Orthorhombic Co2Cu2Al from first principles

The starting structure is that of Cu (Fm-3m), with 2/5 of the Cu replaced by Co and 1/5 of the Cu replaced by Al in one ordered arrangement.

Method
GPAW relaxed the cell in PBEsol, with GPAW's PBE PAW data sets, plane waves to 650 eV, Gaussian smearing of 0.1 eV. That geometry also served for r2SCAN (VASP). A copy was also relaxed with the machine-learned potential PET-OMat-S.

Computing times, on virtual CPUs of a shared Intel Xeon server
Method | k-points | One run
PBEsol (GPAW) | 13×13×13 | 11 min on 8 CPUs
r2SCAN (VASP) | 13×13×13 | not given
PET-OMat-S | n/a | under 1 s on 1 CPU
One run is the wall time to compute the 5-atom cell from scratch, at fixed geometry with those k-points, plus any analysis of its bands, orbitals and charges, which differs between methods.

The density of states is a broadened average over interpolated bands, and can be 20% or more from the value at the Fermi level itself. Bulk Co2Cu2Al was computed with parallel spins. At its relaxed geometry under PBEsol, one antiparallel start ends within 15 meV per magnetic atom, so the true order is left open.

Structure
The crystal is orthorhombic (Imm2). Its primitive cell in POSCAR format:
Co2Cu2Al
1.0
-2.6412 0 0
0 3.321 0
1.3206 -1.6605 -6.5166
Al Co Cu
1 2 2
Direct
0.1959 0.1959 0.3917
0.0036 0.0036 0.0072
0.5943 0.5943 0.1886
0.8035 0.8035 0.6069
0.4028 0.4028 0.8056

Properties
Formation energy (eV/atom): PBEsol gives −0.086, PET-OMat-S gives −0.087
Spin moment per atom (μB): PBEsol gives 0.52, r2SCAN gives 0.61
Volume per atom (Å³): PBEsol gives 11.43, PET-OMat-S gives 11.78
Bulk modulus (GPa): PET-OMat-S gives 154
Density of states at E_F (states/eV per atom): PBEsol gives 0.66, r2SCAN gives 0.55

It has no band gap in PBEsol, and the states at the Fermi level are mainly Co d. The force field EAM disagrees on the bulk modulus, giving 93 GPa.

Stability
At 0 K, PET-OMat-S finds no imaginary vibration in a supercell of 40 atoms.